Relaxed structures: AlInN2

The amount of C in AlInN2 was varied, by putting it in place of one N atom (next to 3 Al and 1 In) in cells of 28, 16 and 8 atoms. In each cell the atoms and the lattice relaxed.

C substituting for N (next to 3 Al and 1 In) in AlInN2 (R3m), 7.14% C, relaxed in PBEsol (Quantum ESPRESSO):
{"group": "R3", "cell": {"a": 8.733, "c": 16.461}, "sites": [["Al", "3a", 0, 0, 0.8567], ["Al", "9b", 0.046, 0.8082, 0.5239], ["Al", "9b", 0.141, 0.4256, 0.8564], ["C", "3a", 0, 0, 0.2243], ["In", "3a", 0, 0, 0.3541], ["In", "9b", 0.0487, 0.8106, 0.0225], ["In", "9b", 0.1451, 0.4271, 0.3546], ["N", "3a", 0, 0, 0.7425], ["N", "9b", 0.0452, 0.8107, 0.8907], ["N", "9b", 0.0465, 0.8082, 0.4107], ["N", "9b", 0.1405, 0.4245, 0.7417], ["N", "9b", 0.1436, 0.432, 0.2235]]}

C substituting for N (next to 3 Al and 1 In) in AlInN2 (R3m), 12.5% C, spin-polarized, relaxed in PBEsol (Quantum ESPRESSO):
{"group": "R3m", "cell": {"a": 6.647, "c": 16.371}, "sites": [["Al", "3a", 0, 0, 0.0004], ["Al", "9b", 0.0063, 0.5031, 0], ["C", "3a", 0, 0, 0.6347], ["In", "3a", 0, 0, 0.503], ["In", "9b", 0.1667, 0.3333, 0.8341], ["N", "3a", 0, 0, 0.1147], ["N", "9b", 0.0015, 0.5007, 0.1148], ["N", "9b", 0.1667, 0.3335, 0.9667]]}

C substituting for N (next to 3 Al and 1 In) in AlInN2 (R3m), 25% C, spin-polarized, relaxed in PBEsol (Quantum ESPRESSO):
8
Lattice="-1.6576 2.871 0 1.6576 2.871 0 -1.6576 -0.957 -11.1551" pbc="T T T"
Al 0 1.914 -11.046
N 0 1.914 -9.179
In -1.658 2.871 -8.307
N -1.658 2.871 -6.145
Al -1.658 0.957 -5.583
N 0 3.828 -3.727
In 0 1.914 -2.794
C 0 1.914 -0.629
